Relaxed structures: MgZrAuAg

In MgZrAuAg, one Zr atom in 8 was replaced by Nb, Hf or Ta. All runs used one cell of 32 atoms, in which the atoms and the lattice relaxed.

MgZrAuAg (F-43m), relaxed in r2SCAN+SOC:
{"group": "F-43m", "cell": {"a": 6.686}, "sites": [["Ag", "4d", 0.25, 0.25, 0.75], ["Au", "4c", 0.25, 0.25, 0.25], ["Mg", "4a", 0, 0, 0], ["Zr", "4b", 0, 0, 0.5]]}

Nb substituting for Zr in MgZrAuAg (F-43m), 1 in 8, relaxed in r2SCAN:
{"group": "F-43m", "cell": {"a": 13.355}, "sites": [["Ag", "16e", 0.1253, 0.1253, 0.1253], ["Ag", "16e", 0.1271, 0.1271, 0.6271], ["Au", "16e", 0.1248, 0.1248, 0.3752], ["Au", "16e", 0.1275, 0.1275, 0.8725], ["Mg", "4a", 0, 0, 0], ["Mg", "4b", 0, 0, 0.5], ["Mg", "24g", 0.0007, 0.25, 0.75], ["Nb", "4d", 0.25, 0.25, 0.75], ["Zr", "4c", 0.25, 0.25, 0.25], ["Zr", "24f", 0, 0, 0.2501]]}

Nb substituting for Zr in MgZrAuAg (F-43m), 1 in 8, relaxed in PBEsol:
{"group": "F-43m", "cell": {"a": 13.261}, "sites": [["Ag", "16e", 0.1253, 0.1253, 0.1253], ["Ag", "16e", 0.1269, 0.1269, 0.6269], ["Au", "16e", 0.1249, 0.1249, 0.3751], ["Au", "16e", 0.1273, 0.1273, 0.8727], ["Mg", "4a", 0, 0, 0], ["Mg", "4b", 0, 0, 0.5], ["Mg", "24g", 0.0007, 0.25, 0.75], ["Nb", "4d", 0.25, 0.25, 0.75], ["Zr", "4c", 0.25, 0.25, 0.25], ["Zr", "24f", 0, 0, 0.25]]}

Hf substituting for Zr in MgZrAuAg (F-43m), 1 in 8, relaxed in r2SCAN:
{"group": "F-43m", "cell": {"a": 13.379}, "sites": [["Ag", "16e", 0.1249, 0.1249, 0.1249], ["Ag", "16e", 0.1261, 0.1261, 0.6261], ["Au", "16e", 0.1249, 0.1249, 0.3751], ["Au", "16e", 0.1264, 0.1264, 0.8736], ["Hf", "4d", 0.25, 0.25, 0.75], ["Mg", "4a", 0, 0, 0], ["Mg", "4b", 0, 0, 0.5], ["Mg", "24g", 0.0002, 0.25, 0.25], ["Zr", "4c", 0.25, 0.25, 0.25], ["Zr", "24f", 0, 0, 0.2501]]}

Hf substituting for Zr in MgZrAuAg (F-43m), 1 in 8, relaxed in PBEsol:
{"group": "F-43m", "cell": {"a": 13.286}, "sites": [["Ag", "16e", 0.1249, 0.1249, 0.1249], ["Ag", "16e", 0.126, 0.126, 0.626], ["Au", "16e", 0.1249, 0.1249, 0.3751], ["Au", "16e", 0.1262, 0.1262, 0.8738], ["Hf", "4d", 0.25, 0.25, 0.75], ["Mg", "4a", 0, 0, 0], ["Mg", "4b", 0, 0, 0.5], ["Mg", "24g", 0.0003, 0.25, 0.25], ["Zr", "4c", 0.25, 0.25, 0.25], ["Zr", "24f", 0, 0, 0.25]]}

Ta substituting for Zr in MgZrAuAg (F-43m), 1 in 8, relaxed in r2SCAN:
{"group": "F-43m", "cell": {"a": 13.351}, "sites": [["Ag", "16e", 0.1251, 0.1251, 0.1251], ["Ag", "16e", 0.1279, 0.1279, 0.6279], ["Au", "16e", 0.1247, 0.1247, 0.3753], ["Au", "16e", 0.1291, 0.1291, 0.8709], ["Mg", "4a", 0, 0, 0], ["Mg", "4b", 0, 0, 0.5], ["Mg", "24g", 0, 0.25, 0.75], ["Ta", "4d", 0.25, 0.25, 0.75], ["Zr", "4c", 0.25, 0.25, 0.25], ["Zr", "24f", 0, 0, 0.25]]}

Ta substituting for Zr in MgZrAuAg (F-43m), 1 in 8, relaxed in PBEsol:
{"group": "F-43m", "cell": {"a": 13.259}, "sites": [["Ag", "16e", 0.1251, 0.1251, 0.1251], ["Ag", "16e", 0.1277, 0.1277, 0.6277], ["Au", "16e", 0.1247, 0.1247, 0.3753], ["Au", "16e", 0.1287, 0.1287, 0.8713], ["Mg", "4a", 0, 0, 0], ["Mg", "4b", 0, 0, 0.5], ["Mg", "24g", 0.0001, 0.25, 0.25], ["Ta", "4d", 0.25, 0.25, 0.75], ["Zr", "4c", 0.25, 0.25, 0.25], ["Zr", "24f", 0, 0, 0.2499]]}

Ta substituting for Zr in MgZrAuAg (F-43m), 1 in 8, relaxed in r2SCAN+SOC:
{"group": "F-43m", "cell": {"a": 13.332}, "sites": [["Ag", "16e", 0.1252, 0.1252, 0.1252], ["Ag", "16e", 0.1279, 0.1279, 0.6279], ["Au", "16e", 0.1247, 0.1247, 0.3753], ["Au", "16e", 0.1291, 0.1291, 0.8709], ["Mg", "4a", 0, 0, 0], ["Mg", "4b", 0, 0, 0.5], ["Mg", "24g", 0, 0.25, 0.75], ["Ta", "4d", 0.25, 0.25, 0.75], ["Zr", "4c", 0.25, 0.25, 0.25], ["Zr", "24f", 0, 0, 0.25]]}
